In2ZnF4 (I4/mmm)

In2ZnF4 was modelled from In2CoF4 (I4/mmm; itself made from Tl2CoF4 by substitution) by replacing Co by Zn.

The geometry is from r2SCAN (our DFT code, 500 eV cutoff) under symmetry constraints. Single-point runs followed with the hybrid HSE06 (our DFT code). Values from PBEsol (our DFT code) and the machine-learned potential PET-OMat-S follow a separate relaxation.

Computing times, on virtual CPUs of a shared Intel Xeon (Granite Rapids) server
Method | k-points | One run
r2SCAN (our DFT code) | 9×9×9 | 89 s on 1 CPU
r2SCAN (VASP) | 9×9×9 | not given
PBEsol (our DFT code) | 9×9×9 | 58 s on 1 CPU
r2SCAN+rVV10 (our DFT code) | 9×9×9 | 43 s on 1 CPU
HSE06 (our DFT code) | 5×5×5 | 3.3 min on 1 CPU
PET-OMat-S | n/a | under 1 s on 1 CPU
One run is the wall time to compute the 7-atom cell from scratch, at fixed geometry with those k-points, plus any analysis of its bands, orbitals and charges, which differs between methods.

A machine-learned potential finds that this structure, once disturbed, distorts and gains at least 52 meV per atom.

The crystal is tetragonal (I4/mmm). Its primitive cell in fractional coordinates:
a, b, c = 4.061, 4.061, 7.677 Å; α, β, γ = 105.34°, 105.34°, 90°
F 0.8602 0.8602 0.7205
F 0.1398 0.1398 0.2795
F 0 0.5 0
F 0.5 0 0
Zn 0 0 0
In 0.6474 0.6474 0.2948
In 0.3526 0.3526 0.7052

Zn has 6 F at 1.99 to 2.03 Å.

Property | r2SCAN | HSE06 | PBEsol | PET-OMat-S
Band gap (eV) | 2.86 | 3.42 | 2.40 | n/a
Formation energy (eV/atom) | −2.072 | n/a | −1.847 | n/a
Volume per atom (Å³) | 16.77 | n/a | 16.31 | 17.53
Harmonic-mean electron mass (m_e) | 0.415 | n/a | 0.399 | n/a
Harmonic-mean hole mass (m_e) | 1.24 | n/a | 1.27 | n/a

In r2SCAN the gap is indirect; the valence edge is mainly In s and F p; the conduction edge is mainly In p.

At 0 K, PET-OMat-S finds it unstable, with imaginary vibration at the zone centre (down to 63i cm⁻¹).